AgAu3In (C2/c)

AgAu3In was modelled from AgAu3Sn (C2/c) by replacing Sn by In.

Structure relaxed by PBEsol in a DFT program. Relaxed separately: the hybrid HSE06 and r2SCAN.

Computing times, on virtual CPUs of a shared AMD EPYC server
Method | k-points | One run
PBEsol | 7×7×6 | 84 s on 1 CPU
r2SCAN | 7×7×6 | 77 s on 1 CPU
HSE06 | 7×7×6 | 63 s on 12 CPUs
One run is the wall time to compute the 10-atom cell from scratch, at fixed geometry with those k-points, plus any analysis of its bands, orbitals and charges, which differs between methods.

HSE06 tends to make a metal's bands too wide and its moments too large, so a GGA is often nearer to measurement. The density of states is a broadened average over interpolated bands, and can be 20% or more from the value at the Fermi level itself.

data_AgAu3In
_symmetry_space_group_name_H-M 'C2/c'
_symmetry_Int_Tables_number 15
_cell_length_a 5.116
_cell_length_b 14.539
_cell_length_c 5.067
_cell_angle_alpha 90
_cell_angle_beta 110.5
_cell_angle_gamma 90
loop_
_atom_site_label
_atom_site_fract_x
_atom_site_fract_y
_atom_site_fract_z
Ag1 0 0.1471 0.25
In1 0 0.3511 0.25
Au1 0 0.5519 0.25
Au2 0 0.2496 0.75
Au3 0 0.0508 0.75

At 0 K, PBEsol finds no imaginary vibration at the zone centre.

Property | PBEsol | HSE06 | r2SCAN
Formation energy (eV/atom) | −0.122 | −0.134 | −0.128
Volume per atom (Å³) | 17.65 | 18.28 | 18.19
Bulk modulus (GPa) | 136 | n/a | 121
Density of states at E_F (states/eV per atom) | 0.29 | 0.25 | 0.28
Shear modulus (GPa) | 23 | n/a | 19
Debye temperature from elasticity (K) | 160 | n/a | 147
Highest phonon at Γ (cm⁻¹) | 161 | n/a | 152

It has no band gap in PBEsol. It has none in HSE06 either. The machine-learned potential PET-OMat-S has no result, as it relaxes the parent to another structure.